Relaxed structures: InAl2AsSb2

In InAl2AsSb2, one Al atom in 18 was replaced by Si or Ga. All runs used one cell of 54 atoms, in which the atoms and the lattice relaxed.

InAl2AsSb2 (Imm2), relaxed in r2SCAN:
{"group": "Imm2", "cell": {"a": 4.352, "b": 12.97, "c": 6.147}, "sites": [["Al", "4d", 0, 0.341, 0.0104], ["As", "2b", 0, 0.5, 0.2285], ["In", "2a", 0, 0, 0.9791], ["Sb", "4d", 0, 0.1724, 0.2608]]}

InAl2AsSb2 (Imm2), relaxed in r2SCAN+D4:
{"group": "Imm2", "cell": {"a": 4.337, "b": 12.926, "c": 6.126}, "sites": [["Al", "4d", 0, 0.341, 0.9897], ["As", "2b", 0, 0.5, 0.7713], ["In", "2a", 0, 0, 0.0208], ["Sb", "4d", 0, 0.1724, 0.7392]]}

Si substituting for Al in InAl2AsSb2 (Imm2), 1 in 18, relaxed in r2SCAN:
54
Lattice="0 12.9596 -0.0004 -6.5344 6.4795 9.2374 6.5344 -6.4801 9.2377" pbc="T T T"
Al 0 4.421 0.064
Al 0.011 8.56 0.061
As -0.009 6.489 1.396
Sb 0.005 2.248 1.624
Sb -0.001 10.73 1.614
Al 2.18 -2.064 3.141
Al 2.196 2.046 3.147
Al -2.178 10.901 3.148
Al -2.178 15.026 3.15
As 2.174 -0.008 4.49
As -2.178 12.963 4.487
Sb -2.178 4.254 4.688
Sb 2.203 4.25 4.695
Sb -2.178 8.716 4.688
Sb 2.174 8.713 4.687
In -0.004 12.954 6.027
Al -4.359 4.423 6.24
Al 0.003 4.423 6.24
Si 4.356 4.404 6.218
Al -4.354 8.543 6.222
Al -0.002 8.543 6.222
Al 4.356 8.519 6.202
As 4.356 6.43 7.547
As -4.355 6.486 7.568
As -0.001 6.486 7.568
Sb 4.356 2.243 7.746
Sb 4.356 -2.259 7.77
Sb -0.003 2.231 7.762
Sb -4.358 10.724 7.768
Sb 0.002 10.724 7.768
Sb -4.353 15.191 7.762
In -2.178 6.475 9.106
In 2.167 6.482 9.114
Al 2.179 -2.059 9.302
Al 2.167 2.08 9.299
Al -2.178 10.898 9.295
Al -2.178 15.023 9.299
As 2.187 0.009 10.634
As -2.178 12.959 10.634
Sb -2.178 4.244 10.846
Sb -2.178 8.713 10.84
Sb 2.18 4.25 10.852
Sb 2.173 8.727 10.861
In -0.005 0.016 12.17
In 4.356 0.007 12.182
In -4.352 12.975 12.17
Al -0.002 4.415 12.379
Al -0.017 8.525 12.385
As 0.004 6.471 13.728
Sb 0.004 2.232 13.925
Sb -0.024 10.73 13.933
In -2.178 6.456 15.253
In 2.182 6.474 15.265
In 0.012 0.002 18.352

Si substituting for Al in InAl2AsSb2 (Imm2), 1 in 18, relaxed in PBEsol:
54
Lattice="0 12.9166 -0.0001 -6.5127 6.4583 9.2022 6.5127 -6.4584 9.2022" pbc="T T T"
Al 0 4.406 0.062
Al 0.011 8.534 0.058
As -0.009 6.468 1.398
Sb 0.006 2.238 1.615
Sb -0.001 10.697 1.607
Al 2.174 -2.057 3.128
Al 2.19 2.038 3.135
Al -2.171 10.866 3.135
Al -2.171 14.975 3.136
As 2.167 -0.009 4.483
As -2.171 12.92 4.479
Sb -2.171 4.243 4.665
Sb 2.198 4.24 4.677
Sb -2.171 8.686 4.667
Sb 2.165 8.683 4.667
In -0.005 12.91 6.006
Al -4.344 4.409 6.216
Al 0.002 4.409 6.216
Si 4.342 4.389 6.191
Al -4.338 8.515 6.197
Al -0.003 8.515 6.197
Al 4.342 8.488 6.174
As 4.342 6.404 7.525
As -4.34 6.466 7.549
As -0.002 6.466 7.549
Sb 4.342 -2.255 7.739
Sb -0.005 2.221 7.729
Sb 4.342 2.237 7.706
Sb -4.344 10.69 7.736
Sb 0.002 10.69 7.736
Sb -4.337 15.138 7.729
In -2.171 6.454 9.075
In 2.159 6.459 9.08
Al 2.171 -2.052 9.264
Al 2.16 2.076 9.26
Al -2.171 10.862 9.257
Al -2.171 14.974 9.263
As 2.18 0.01 10.6
As -2.171 12.916 10.602
Sb -2.171 4.231 10.802
Sb 2.172 4.238 10.809
Sb -2.171 8.684 10.795
Sb 2.165 8.696 10.817
In -0.005 0.019 12.124
In 4.342 0.009 12.136
In -4.337 12.936 12.124
Al -0.003 4.402 12.33
Al -0.019 8.496 12.337
As 0.004 6.449 13.685
Sb 0.006 2.225 13.869
Sb -0.027 10.699 13.879
In -2.171 6.43 15.197
In 2.176 6.452 15.209
In 0.012 0.001 18.283

Si substituting for Al in InAl2AsSb2 (Imm2), 1 in 18, relaxed in r2SCAN+D4:
54
Lattice="0 12.9132 -0.0008 -6.5102 6.456 9.2052 6.5102 -6.4571 9.206" pbc="T T T"
Al 0 4.406 0.063
Al 0.011 8.53 0.06
As -0.009 6.467 1.392
Sb 0.005 2.24 1.618
Sb -0.002 10.692 1.608
Al 2.172 -2.057 3.13
Al 2.188 2.038 3.136
Al -2.17 10.862 3.137
Al -2.17 14.972 3.139
As 2.166 -0.008 4.476
As -2.17 12.916 4.472
Sb -2.17 4.239 4.671
Sb 2.194 4.234 4.678
Sb -2.17 8.685 4.671
Sb 2.166 8.681 4.67
In -0.004 12.907 6.006
Al -4.343 4.407 6.218
Al 0.003 4.407 6.218
Si 4.34 4.388 6.196
Al -4.338 8.512 6.2
Al -0.002 8.512 6.2
Al 4.34 8.487 6.179
As 4.34 6.407 7.522
As -4.34 6.463 7.543
As 0 6.463 7.543
Sb 4.34 -2.252 7.743
Sb -0.003 2.223 7.735
Sb 4.34 2.234 7.719
Sb -4.342 10.685 7.741
Sb 0.002 10.685 7.741
Sb -4.337 15.136 7.734
In -2.17 6.452 9.075
In 2.159 6.459 9.083
Al 2.171 -2.051 9.269
Al 2.16 2.073 9.266
Al -2.17 10.859 9.262
Al -2.17 14.969 9.266
As 2.179 0.009 10.598
As -2.17 12.913 10.598
Sb -2.17 4.228 10.808
Sb 2.172 4.235 10.814
Sb -2.17 8.682 10.802
Sb 2.165 8.696 10.824
In -0.004 0.014 12.129
In 4.34 0.007 12.14
In -4.336 12.927 12.128
Al -0.002 4.399 12.335
Al -0.018 8.494 12.341
As 0.004 6.448 13.681
Sb 0.004 2.224 13.876
Sb -0.024 10.691 13.883
In -2.17 6.432 15.201
In 2.174 6.45 15.212
In 0.011 0.002 18.289

Ga substituting for Al in InAl2AsSb2 (Imm2), 1 in 18, relaxed in r2SCAN:
54
Lattice="0 12.9684 0.0003 -6.5265 6.4844 9.2203 6.5265 -6.484 9.22" pbc="T T T"
Al 0 4.423 0.065
Al 0 8.551 0.061
As -0.001 6.487 1.402
Sb 0.001 2.237 1.607
Sb 0 10.735 1.603
Al 2.175 -2.063 3.137
Al 2.178 2.06 3.141
Al -2.175 10.907 3.137
Al -2.175 15.032 3.139
As 2.176 -0.003 4.479
As -2.175 12.969 4.479
Sb 2.179 4.25 4.68
Sb -2.175 4.251 4.677
Sb -2.175 8.72 4.677
Sb 2.175 8.718 4.676
In 0 0 6.019
Al -4.352 4.425 6.214
Al 0.002 4.425 6.214
Ga 4.351 4.412 6.2
Al -4.351 8.546 6.211
Al 0 8.546 6.211
Al 4.351 8.54 6.208
As 4.351 6.477 7.55
As -4.351 6.486 7.554
As 0 6.486 7.554
Sb -0.001 2.236 7.75
Sb 4.351 2.238 7.743
Sb -4.35 15.204 7.75
Sb 4.351 -2.24 7.75
Sb -4.351 10.733 7.751
Sb 0 10.733 7.751
In -2.175 6.485 9.093
In 2.178 6.486 9.091
Al 2.176 -2.061 9.285
Al 2.176 2.067 9.281
Al -2.175 10.907 9.284
Al -2.175 15.031 9.284
As 2.177 0.003 10.622
As -2.175 12.969 10.624
Sb -2.175 4.249 10.824
Sb 2.176 4.251 10.823
Sb -2.175 8.72 10.824
Sb 2.174 8.722 10.827
In -0.001 0 12.164
In 4.351 0.002 12.164
In -4.35 12.968 12.165
Al 0 4.421 12.357
Al -0.003 8.545 12.361
As 0 6.482 13.699
Sb 0 2.234 13.896
Sb -0.003 10.734 13.9
In -2.175 6.482 15.239
In 2.175 6.484 15.239
In -0.003 12.97 18.311

Ga substituting for Al in InAl2AsSb2 (Imm2), 1 in 18, relaxed in PBEsol:
54
Lattice="0 12.9268 0.0002 -6.5051 6.4636 9.1853 6.5051 -6.4632 9.1851" pbc="T T T"
Al 0 4.409 0.063
Al -0.001 8.524 0.059
As -0.001 6.466 1.405
Sb 0.001 2.229 1.598
Sb 0 10.703 1.594
Al 2.168 -2.057 3.123
Al 2.171 2.054 3.128
Al -2.168 10.872 3.124
Al -2.168 14.984 3.126
As 2.169 -0.003 4.47
As -2.168 12.927 4.47
Sb -2.168 4.24 4.656
Sb 2.173 4.238 4.66
Sb -2.168 8.691 4.656
Sb 2.168 8.688 4.655
In 0 0 5.997
Al -4.338 4.411 6.189
Al 0.002 4.411 6.189
Ga 4.337 4.398 6.175
Al -4.337 8.519 6.185
Al 0 8.519 6.185
Al 4.337 8.511 6.183
As -4.337 6.466 7.534
As 0.001 6.466 7.534
As 4.337 6.453 7.527
Sb 4.337 -2.233 7.718
Sb -0.001 2.227 7.717
Sb 4.337 2.231 7.708
Sb -4.337 10.7 7.718
Sb 0 10.7 7.718
Sb -4.336 15.154 7.717
In -2.168 6.464 9.06
In 2.172 6.466 9.058
Al 2.169 -2.055 9.248
Al 2.17 2.06 9.244
Al -2.168 10.872 9.247
Al -2.168 14.983 9.247
As 2.17 0.003 10.59
As -2.168 12.927 10.592
Sb -2.168 4.237 10.78
Sb 2.169 4.239 10.779
Sb -2.168 8.691 10.781
Sb 2.167 8.692 10.783
In 0 -0.001 12.119
In 4.337 0.002 12.119
In -4.337 12.926 12.12
Al 0 4.407 12.308
Al -0.003 8.518 12.313
As 0 6.461 13.655
Sb 0 2.225 13.84
Sb -0.005 10.702 13.845
In -2.168 6.461 15.183
In 2.168 6.463 15.182
In -0.003 0.002 18.243

Ga substituting for Al in InAl2AsSb2 (Imm2), 1 in 18, relaxed in r2SCAN+D4:
54
Lattice="0 12.9234 0.0003 -6.5031 6.4619 9.1879 6.5031 -6.4615 9.1876" pbc="T T T"
Al 0 4.408 0.064
Al -0.001 8.521 0.061
As -0.001 6.464 1.398
Sb 0.001 2.23 1.601
Sb 0 10.697 1.597
Al 2.167 -2.056 3.125
Al 2.171 2.053 3.13
Al -2.168 10.87 3.126
Al -2.168 14.979 3.128
As 2.168 -0.003 4.464
As -2.168 12.924 4.464
Sb -2.168 4.236 4.66
Sb 2.171 4.235 4.663
Sb -2.168 8.691 4.66
Sb 2.167 8.688 4.659
In 0 0 5.998
Al -4.337 4.41 6.192
Al 0.002 4.41 6.192
Ga 4.335 4.397 6.178
Al -4.336 8.516 6.189
Al 0 8.516 6.189
Al 4.335 8.509 6.186
As -4.336 6.464 7.528
As 0 6.464 7.528
As 4.335 6.454 7.524
Sb 4.335 -2.233 7.723
Sb -0.001 2.229 7.722
Sb 4.335 2.231 7.715
Sb -4.336 10.695 7.723
Sb 0 10.695 7.723
Sb -4.335 15.152 7.722
In -2.168 6.462 9.062
In 2.171 6.463 9.059
Al 2.168 2.059 9.248
Al 2.168 -2.054 9.252
Al -2.168 10.869 9.251
Al -2.168 14.978 9.251
As 2.169 0.003 10.586
As -2.168 12.924 10.588
Sb -2.168 4.234 10.785
Sb 2.168 4.236 10.785
Sb -2.168 8.69 10.786
Sb 2.167 8.692 10.789
In 0 -0.001 12.122
In 4.335 0.002 12.122
In -4.335 12.923 12.122
Al 0 4.406 12.313
Al -0.003 8.515 12.318
As 0 6.459 13.652
Sb 0 2.227 13.847
Sb -0.003 10.697 13.851
In -2.168 6.459 15.186
In 2.168 6.462 15.186
In -0.003 12.925 18.247
